Relaxed structures: TaCu3Zn2

One point defect at a time was put into TaCu3Zn2: Zn-on-Cu antisite (13-fold site); Cu-on-Ta antisite; H interstitial. The perfect cell has 24 atoms. Its lattice was held, and the atoms relaxed.

TaCu3Zn2 (P4/mmm), relaxed in PBEsol:
{"group": "P4/mmm", "cell": {"a": 2.806, "c": 9.95}, "sites": [["Cu", "1d", 0.5, 0.5, 0.5], ["Cu", "2h", 0.5, 0.5, 0.1864], ["Ta", "1a", 0, 0, 0], ["Zn", "2g", 0, 0, 0.3415]]}

TaCu3Zn2 (P4/mmm), relaxed in r2SCAN+SOC:
{"group": "P4/mmm", "cell": {"a": 2.825, "c": 9.947}, "sites": [["Cu", "1d", 0.5, 0.5, 0.5], ["Cu", "2h", 0.5, 0.5, 0.1872], ["Ta", "1a", 0, 0, 0], ["Zn", "2g", 0, 0, 0.3418]]}

A neutral Zn-on-Cu antisite (13-fold site) in TaCu3Zn2 (P4/mmm), 24-atom cell, relaxed in r2SCAN:
{"group": "I4mm", "cell": {"a": 5.645, "c": 19.929}, "sites": [["Cu", "2a", 0, 0, 0.0028], ["Cu", "2a", 0, 0, 0.1551], ["Cu", "2a", 0, 0, 0.4987], ["Cu", "2a", 0, 0, 0.656], ["Cu", "2a", 0, 0, 0.8423], ["Cu", "4b", 0, 0.5, 0.0005], ["Cu", "4b", 0, 0.5, 0.1556], ["Cu", "4b", 0, 0.5, 0.3435], ["Ta", "8c", 0.2495, 0.2495, 0.7489], ["Zn", "2a", 0, 0, 0.3447], ["Zn", "8c", 0.2449, 0.2449, 0.9225], ["Zn", "8c", 0.2482, 0.2482, 0.5788]]}

A neutral Zn-on-Cu antisite (13-fold site) in TaCu3Zn2 (P4/mmm), 24-atom cell, relaxed in PBEsol:
{"group": "I4mm", "cell": {"a": 5.613, "c": 19.9}, "sites": [["Cu", "2a", 0, 0, 0.003], ["Cu", "2a", 0, 0, 0.1556], ["Cu", "2a", 0, 0, 0.4986], ["Cu", "2a", 0, 0, 0.6565], ["Cu", "2a", 0, 0, 0.8418], ["Cu", "4b", 0, 0.5, 0.0005], ["Cu", "4b", 0, 0.5, 0.1561], ["Cu", "4b", 0, 0.5, 0.343], ["Ta", "8c", 0.2495, 0.2495, 0.7489], ["Zn", "2a", 0, 0, 0.3443], ["Zn", "8c", 0.2447, 0.2447, 0.9224], ["Zn", "8c", 0.248, 0.248, 0.579]]}

A neutral Zn-on-Cu antisite (13-fold site) in TaCu3Zn2 (P4/mmm), 24-atom cell, relaxed in r2SCAN+SOC:
{"group": "I4mm", "cell": {"a": 5.649, "c": 19.894}, "sites": [["Cu", "2a", 0, 0, 0.0029], ["Cu", "2a", 0, 0, 0.1552], ["Cu", "2a", 0, 0, 0.4987], ["Cu", "2a", 0, 0, 0.656], ["Cu", "2a", 0, 0, 0.8423], ["Cu", "4b", 0, 0.5, 0.0005], ["Cu", "4b", 0, 0.5, 0.1557], ["Cu", "4b", 0, 0.5, 0.3434], ["Ta", "8c", 0.2496, 0.2496, 0.7489], ["Zn", "2a", 0, 0, 0.3447], ["Zn", "8c", 0.2448, 0.2448, 0.9225], ["Zn", "8c", 0.2481, 0.2481, 0.5789]]}

A neutral Cu-on-Ta antisite in TaCu3Zn2 (P4/mmm), 24-atom cell, relaxed in r2SCAN:
{"group": "I4/mmm", "cell": {"a": 5.645, "c": 19.929}, "sites": [["Cu", "2a", 0, 0, 0], ["Cu", "8f", 0.25, 0.25, 0.25], ["Cu", "16m", 0.2415, 0.2415, 0.0906], ["Ta", "2b", 0, 0, 0.5], ["Ta", "4c", 0, 0.5, 0], ["Zn", "4e", 0, 0, 0.1729], ["Zn", "4e", 0, 0, 0.3331], ["Zn", "8g", 0, 0.5, 0.1698]]}

A neutral Cu-on-Ta antisite in TaCu3Zn2 (P4/mmm), 24-atom cell, relaxed in PBEsol:
{"group": "I4/mmm", "cell": {"a": 5.613, "c": 19.9}, "sites": [["Cu", "2a", 0, 0, 0], ["Cu", "8f", 0.25, 0.25, 0.25], ["Cu", "16m", 0.2416, 0.2416, 0.0903], ["Ta", "2b", 0, 0, 0.5], ["Ta", "4c", 0, 0.5, 0], ["Zn", "4e", 0, 0, 0.1726], ["Zn", "4e", 0, 0, 0.3331], ["Zn", "8g", 0, 0.5, 0.1697]]}

A neutral Cu-on-Ta antisite in TaCu3Zn2 (P4/mmm), 24-atom cell, relaxed in r2SCAN+SOC:
{"group": "I4/mmm", "cell": {"a": 5.649, "c": 19.894}, "sites": [["Cu", "2a", 0, 0, 0], ["Cu", "8f", 0.25, 0.25, 0.25], ["Cu", "16m", 0.2416, 0.2416, 0.0906], ["Ta", "2b", 0, 0, 0.5], ["Ta", "4c", 0, 0.5, 0], ["Zn", "4e", 0, 0, 0.1729], ["Zn", "4e", 0, 0, 0.3331], ["Zn", "8g", 0, 0.5, 0.1698]]}

A neutral H interstitial in TaCu3Zn2 (P4/mmm), 24-atom cell, relaxed in r2SCAN:
{"group": "I4/mmm", "cell": {"a": 5.645, "c": 19.929}, "sites": [["Cu", "4d", 0, 0.5, 0.25], ["Cu", "4e", 0, 0, 0.0982], ["Cu", "4e", 0, 0, 0.2488], ["Cu", "4e", 0, 0, 0.4062], ["Cu", "8g", 0, 0.5, 0.0937], ["H", "2a", 0, 0, 0], ["Ta", "8h", 0.2473, 0.2473, 0.5], ["Zn", "16m", 0.2478, 0.2478, 0.3285]]}

A neutral H interstitial in TaCu3Zn2 (P4/mmm), 24-atom cell, relaxed in PBEsol:
{"group": "I4/mmm", "cell": {"a": 5.613, "c": 19.9}, "sites": [["Cu", "4d", 0, 0.5, 0.25], ["Cu", "4e", 0, 0, 0.0934], ["Cu", "4e", 0, 0, 0.2512], ["Cu", "4e", 0, 0, 0.4025], ["Cu", "8g", 0, 0.5, 0.0931], ["H", "2b", 0, 0, 0.5], ["Ta", "8h", 0.2469, 0.2469, 0], ["Zn", "16m", 0.2478, 0.2478, 0.1714]]}

A neutral H interstitial in TaCu3Zn2 (P4/mmm), 24-atom cell, relaxed in r2SCAN+SOC:
{"group": "I4/mmm", "cell": {"a": 5.649, "c": 19.894}, "sites": [["Cu", "4d", 0, 0.5, 0.25], ["Cu", "4e", 0, 0, 0.0938], ["Cu", "4e", 0, 0, 0.2512], ["Cu", "4e", 0, 0, 0.4018], ["Cu", "8g", 0, 0.5, 0.0936], ["H", "2b", 0, 0, 0.5], ["Ta", "8h", 0.2474, 0.2474, 0], ["Zn", "16m", 0.2478, 0.2478, 0.1714]]}
